Relaxed structures: NiSe2

Films of NiSe2 were cut with (001) or (110) faces. Each has the bulk's composition, and bare surfaces. The in-plane lattice was held at the bulk's, and all atoms relaxed.

NiSe2 (I41/amd), relaxed in r2SCAN:
{"group": "I4_1/amd", "origin": 2, "cell": {"a": 6.983, "c": 9.874}, "sites": [["Ni", "8c", 0, 0, 0], ["Se", "16h", 0, 0.0192, 0.7596]]}

The (001) surface of NiSe2 (I41/amd), 9.7 Å film, relaxed in r2SCAN:
24
Lattice="6.9827 0 0 0 6.9827 0 0 0 20.4242" pbc="T T F"
Se 2.295 3.491 5.812
Se 4.688 3.491 5.812
Se 1.894 0 6.647
Se 5.088 0 6.647
Ni 3.491 1.68 6.659
Ni 3.491 5.303 6.659
Ni 1.758 0 9.019
Ni 5.224 0 9.019
Se 0 1.605 9.045
Se 3.491 1.619 9.035
Se 0 5.377 9.045
Se 3.491 5.363 9.035
Se 1.605 0 11.379
Se 5.377 0 11.379
Ni 0 1.758 11.405
Se 1.619 3.491 11.389
Se 5.363 3.491 11.389
Ni 0 5.224 11.405
Se 0 1.894 13.777
Ni 1.68 3.491 13.766
Ni 5.303 3.491 13.766
Se 0 5.088 13.777
Se 3.491 2.295 14.612
Se 3.491 4.688 14.612

The (001) surface of NiSe2 (I41/amd), 9.7 Å film, relaxed in PBEsol:
24
Lattice="6.8679 0 0 0 6.8679 0 0 0 20.4242" pbc="T T F"
Se 2.226 3.434 5.804
Se 4.642 3.434 5.804
Se 1.838 0 6.686
Se 5.03 0 6.686
Ni 3.434 1.667 6.669
Ni 3.434 5.201 6.669
Ni 1.734 0 9.028
Ni 5.134 0 9.028
Se 3.434 1.626 9.038
Se 3.434 5.242 9.038
Se 0 1.598 9.058
Se 0 5.27 9.058
Se 1.598 0 11.366
Se 5.27 0 11.366
Ni 0 1.734 11.396
Se 1.626 3.434 11.386
Se 5.242 3.434 11.386
Ni 0 5.134 11.396
Se 0 1.838 13.738
Se 0 5.03 13.738
Ni 1.667 3.434 13.756
Ni 5.201 3.434 13.756
Se 3.434 2.226 14.62
Se 3.434 4.642 14.62

The (110) surface of NiSe2 (I41/amd), 9.7 Å film, relaxed in r2SCAN:
24
Lattice="6.9827 0.0067 0 -0.0067 6.9827 0 0 0 20.4461" pbc="T T F"
Se 1.193 3.493 5.823
Se 5.783 3.497 5.823
Se 1.597 0.002 6.658
Se 5.386 0.005 6.658
Ni -0.002 1.68 6.67
Ni -0.005 5.303 6.67
Ni 1.733 0.002 9.03
Ni 5.25 0.005 9.03
Se -0.002 1.619 9.046
Se -0.005 5.363 9.046
Se 3.49 1.609 9.056
Se 3.486 5.381 9.056
Se 1.886 0.002 11.39
Se 5.097 0.005 11.39
Ni 3.49 1.762 11.416
Se 1.869 3.493 11.4
Se 5.107 3.496 11.4
Ni 3.486 5.228 11.416
Se 3.49 1.898 13.788
Ni 1.808 3.493 13.777
Ni 5.168 3.496 13.777
Se 3.486 5.092 13.788
Se -0.002 2.295 14.623
Se -0.004 4.688 14.623

The (110) surface of NiSe2 (I41/amd), 9.7 Å film, relaxed in PBEsol:
24
Lattice="6.8667 0.0055 0 -0.0077 6.8667 0 0 0 20.4461" pbc="T T F"
Se 1.204 3.435 5.813
Se 5.655 3.437 5.813
Se 1.596 0.002 6.697
Se 5.27 0.004 6.697
Ni -0.002 1.666 6.678
Ni -0.006 5.201 6.678
Ni 1.7 0.001 9.039
Ni 5.167 0.004 9.039
Se -0.001 1.626 9.048
Se -0.007 5.241 9.048
Se 3.432 1.601 9.069
Se 3.427 5.272 9.069
Se 1.836 0.001 11.377
Se 5.031 0.005 11.377
Ni 3.432 1.736 11.407
Se 1.804 3.434 11.398
Se 5.055 3.438 11.398
Ni 3.428 5.136 11.407
Se 3.431 1.84 13.749
Se 3.428 5.032 13.749
Ni 1.763 3.435 13.768
Ni 5.096 3.438 13.768
Se -0.003 2.226 14.633
Se -0.005 4.641 14.633
